Relaxed structures: GaP

The amount of Zn in GaP was varied, by putting it in place of one Ga atom in cells of 36, 16 and 8 atoms. In each cell the atoms and the lattice relaxed.

Zn substituting for Ga in GaP (P63mc), 5.56% Zn, relaxed in PBEsol (VASP):
{"group": "R3m", "cell": {"a": 11.462, "c": 18.983}, "sites": [["Ga", "3a", 0, 0, 0.2776], ["Ga", "3a", 0, 0, 0.6109], ["Ga", "9b", 0.1099, 0.2198, 0.7769], ["Ga", "9b", 0.1102, 0.5551, 0.7768], ["Ga", "9b", 0.1104, 0.5552, 0.1112], ["Ga", "18c", 0.0009, 0.3359, 0.6113], ["P", "3a", 0, 0, 0.1534], ["P", "3a", 0, 0, 0.4866], ["P", "3a", 0, 0, 0.8207], ["P", "9b", 0.11, 0.22, 0.9869], ["P", "9b", 0.1103, 0.5551, 0.3193], ["P", "9b", 0.1107, 0.5554, 0.9868], ["P", "18c", 0.0002, 0.3342, 0.4869], ["Zn", "3a", 0, 0, 0.9434]]}

Zn substituting for Ga in GaP (P63mc), 12.5% Zn, relaxed in PBEsol (VASP):
16
Lattice="-3.807 -0.0027 6.3195 3.807 -0.0027 6.3195 -3.807 6.6301 -0.0029" pbc="T T T"
P -0.023 2.203 2.364
P -1.904 5.524 2.374
Ga -3.833 4.406 3.141
Zn -1.904 1.092 3.183
P -1.904 1.097 5.509
P 1.904 1.106 5.518
P -3.816 4.412 5.509
P 0.009 4.412 5.509
Ga -3.788 2.208 6.341
Ga -0.02 2.208 6.341
Ga -5.711 5.542 6.333
Ga -1.904 5.518 6.315
P 0.023 2.2 8.684
P -1.904 5.547 8.664
Ga -1.904 1.121 9.473
Ga -3.781 4.403 9.461

Zn substituting for Ga in GaP (P63mc), 25% Zn, relaxed in PBEsol (VASP):
8
Lattice="1.8956 3.2833 0 1.8956 -3.2833 0 0 0 -12.7584" pbc="T T T"
Ga 1.896 -1.094 -12.75
P 1.896 -1.094 -10.381
Ga 1.896 1.094 -9.55
P 1.896 1.094 -7.2
Ga 1.896 -1.094 -6.345
P 1.896 -1.094 -4.028
Zn 1.896 1.094 -3.169
P 1.896 1.094 -0.827
